Relaxed structures: CuRhO2

Films of CuRhO2 with (10-10) faces were cut to different thicknesses. Each has the bulk's composition, and bare surfaces. The in-plane lattice was held at the bulk's, and all atoms relaxed.

The (10-10) surface of CuRhO2 (R-3m), 3.5 Å film, relaxed in PBEsol (Quantum ESPRESSO):
16
Lattice="16.9528 0 0 0 3.0714 0 0 0 15.6591" pbc="T T F"
O 12.767 0 6.352
O 3.952 1.536 6.603
O 7.534 1.536 6.697
Cu 5.756 1.536 6.794
Rh 13.871 1.536 6.885
Rh 2.9 0 7.339
Cu 11.269 0 7.35
O 1.653 1.536 7.524
O 9.649 0 8.135
Cu 0.033 1.536 8.31
Rh 8.402 1.536 8.32
Rh 14.384 0 8.774
Cu 5.546 0 8.865
O 3.768 0 8.962
O 7.35 0 9.056
O 15.487 1.536 9.308

The (10-10) surface of CuRhO2 (R-3m), 4.4 Å film, relaxed in PBEsol (Quantum ESPRESSO):
20
Lattice="16.9528 0 0 0 3.0714 0 0 0 16.5455" pbc="T T F"
O 12.967 0 6.643
O 1.022 1.536 6.797
Rh 2.259 0 6.9
O 3.565 1.536 6.866
O 7.173 1.536 6.944
Cu 5.428 1.536 7.091
Cu 11.244 0 7.249
O 9.444 0 7.417
Rh 13.598 1.536 7.725
Cu 0 1.536 8.273
Rh 8.476 1.536 8.273
Rh 3.355 1.536 8.82
O 7.509 0 9.128
Cu 5.709 0 9.297
Cu 11.525 1.536 9.454
Rh 14.694 0 9.645
O 9.78 1.536 9.601
O 13.388 1.536 9.679
O 15.931 1.536 9.749
O 3.986 0 9.902

The (10-10) surface of CuRhO2 (R-3m), 5.3 Å film, relaxed in PBEsol (Quantum ESPRESSO):
24
Lattice="16.9528 0 0 0 3.0714 0 0 0 17.4319" pbc="T T F"
O 7.274 1.536 6.33
O 3.741 1.536 6.519
Cu 5.548 1.536 6.642
Rh 14.082 1.536 7.011
O 9.541 0 7.153
Rh 2.833 0 7.374
Cu 11.278 0 7.639
O 13.094 0 7.789
Rh 8.454 1.536 7.78
O 1.825 1.536 8.281
Cu 5.615 0 8.714
O 7.445 0 8.714
Cu 0.036 1.536 8.718
O 15.159 1.536 8.717
O 3.826 0 9.151
O 9.51 1.536 9.643
Rh 14.15 0 9.652
Cu 11.326 1.536 9.792
Rh 2.818 1.536 10.058
O 13.063 1.536 10.279
Rh 8.521 0 10.421
Cu 0.103 0 10.79
O 1.91 0 10.913
O 15.33 0 11.102
